Relaxed structures: GaSc2N3

In GaSc2N3, one Ga atom in 4 was replaced by Cd or Sn. All runs used one cell of 24 atoms, in which the atoms and the lattice relaxed.

Cd substituting for Ga in GaSc2N3 (P-3m1), 1 in 4, spin-polarized, relaxed in PBE (VASP):
{"group": "P-3m1", "cell": {"a": 6.393, "c": 7.647}, "sites": [["Cd", "1a", 0, 0, 0], ["Ga", "3e", 0, 0.5, 0], ["N", "1b", 0, 0, 0.5], ["N", "2d", "1/3", "2/3", 0.8418], ["N", "3f", 0, 0.5, 0.5], ["N", "6i", 0.1748, 0.3496, 0.1672], ["Sc", "2d", "1/3", "2/3", 0.3336], ["Sc", "6i", 0.1662, 0.3324, 0.6744]]}

Sn substituting for Ga in GaSc2N3 (P-3m1), 1 in 4, relaxed in PBE (VASP):
{"group": "P-3m1", "cell": {"a": 6.338, "c": 7.702}, "sites": [["Ga", "3e", 0, 0.5, 0], ["N", "1b", 0, 0, 0.5], ["N", "2d", "1/3", "2/3", 0.8442], ["N", "3f", 0, 0.5, 0.5], ["N", "6i", 0.1682, 0.3365, 0.1588], ["Sc", "2d", "1/3", "2/3", 0.3292], ["Sc", "6i", 0.1682, 0.3364, 0.667], ["Sn", "1a", 0, 0, 0]]}
